Relaxed structures: HfPt4In

One point defect at a time was put into HfPt4In: In-on-Hf antisite; Ar interstitial. The perfect cell has 24 atoms. Its lattice was held, and the atoms relaxed.

A neutral In-on-Hf antisite in HfPt4In (P21/m), 24-atom cell, relaxed in r2SCAN:
24
Lattice="-3.9865 0.0007 -5.5935 -3.9865 0.0007 5.5935 1.9915 9.4696 0" pbc="T T T"
Pt -3.98 0.032 -5.584
Pt -3.992 0.016 -2.802
Pt -3.986 2.825 -2.787
Pt -2.02 6.623 -2.814
Pt -5.983 1.374 -1.398
Pt -1.988 1.381 -1.398
In -5.972 4.328 -1.398
In -2 4.312 -1.398
In -0.001 7.863 -1.398
Hf -3.99 7.966 -1.398
Pt -3.992 0.016 0.005
Pt -3.986 2.825 -0.009
Pt 0.002 2.855 -0.004
Pt -5.959 6.631 0.02
Pt -2.02 6.623 0.018
Hf -5.98 1.491 1.389
Hf -1.994 1.49 1.407
In -3.989 5.158 1.362
In -0.003 5.158 1.435
Pt -3.988 8.114 1.369
Pt -0.002 8.113 1.428
Pt -3.98 0.032 2.788
Pt -3.985 2.856 2.801
Pt -1.973 6.63 2.777

A neutral In-on-Hf antisite in HfPt4In (P21/m), 24-atom cell, relaxed in PBEsol:
24
Lattice="-3.9629 -0.0001 -5.5645 -3.9629 -0.0001 5.5645 1.9817 9.4309 0" pbc="T T T"
Pt -3.956 0.029 -5.556
Pt -3.968 0.015 -2.788
Pt -3.962 2.804 -2.77
Pt -2.007 6.607 -2.803
Pt -5.947 1.364 -1.391
Pt -1.977 1.37 -1.391
In -5.934 4.313 -1.391
In -1.99 4.3 -1.391
In 0.001 7.832 -1.391
Hf -3.964 7.937 -1.391
Pt -3.968 0.015 0.006
Pt -3.962 2.804 -0.012
Pt 0.001 2.831 -0.008
Pt -5.921 6.614 0.023
Pt -2.007 6.607 0.021
Hf -5.945 1.482 1.383
Hf -1.982 1.482 1.399
In -3.964 5.131 1.358
In -0.001 5.131 1.424
Pt -3.963 8.082 1.364
Pt 0 8.082 1.418
Pt -3.956 0.029 2.774
Pt -3.962 2.831 2.79
Pt -1.958 6.614 2.759

A neutral Ar interstitial in HfPt4In (P21/m), 24-atom cell, relaxed in r2SCAN:
25
Lattice="-3.9865 0.0007 -5.5935 -3.9865 0.0007 5.5935 1.9915 9.4696 0" pbc="T T T"
In -2.221 4.219 -4.195
Pt -1.992 6.646 -2.829
Pt -2.041 9.451 -2.783
Pt -4.01 2.743 -2.74
Pt -6.023 1.388 -1.429
Pt -2.036 1.387 -1.367
Hf -4.059 8.041 -1.427
Hf -0.073 8.04 -1.369
In -2.075 4.369 -1.253
Pt -0.024 2.742 -0.057
Pt -2.189 6.822 -0.115
Pt -4.037 0.081 0.009
Pt -4.07 2.866 0.005
Pt -5.979 6.647 0.032
Pt 1.946 9.45 -0.014
Hf -6.045 1.34 1.398
Hf -2.045 1.532 1.398
In -3.7 5.222 1.398
Ar -0.624 5.285 1.398
Pt -4.053 8.147 1.398
Pt -0.068 8.234 1.398
Pt -4.037 0.081 2.788
Pt -4.07 2.866 2.792
Pt -2.189 6.822 2.912
In -2.075 4.369 4.05

A neutral Ar interstitial in HfPt4In (P21/m), 24-atom cell, relaxed in PBEsol:
25
Lattice="-3.9629 -0.0001 -5.5645 -3.9629 -0.0001 5.5645 1.9817 9.4309 0" pbc="T T T"
In -2.201 4.209 -4.173
Pt -1.994 6.634 -2.813
Pt -2.033 9.419 -2.771
Pt -3.989 2.733 -2.726
Pt -5.99 1.383 -1.417
Pt -2.027 1.383 -1.365
Hf -4.027 8.003 -1.414
Hf -0.064 8.003 -1.368
In -2.065 4.36 -1.248
Pt -0.026 2.733 -0.056
Pt -2.143 6.8 -0.093
Pt -4.01 0.08 0.008
Pt -4.048 2.847 0.003
Pt -5.957 6.634 0.031
Pt 1.93 9.419 -0.011
Hf -6.008 1.342 1.391
Hf -2.034 1.517 1.391
In -3.675 5.205 1.391
Ar -0.642 5.208 1.391
Pt -4.029 8.114 1.391
Pt -0.066 8.173 1.391
Pt -4.01 0.08 2.774
Pt -4.048 2.847 2.779
Pt -2.143 6.8 2.875
In -2.065 4.36 4.03
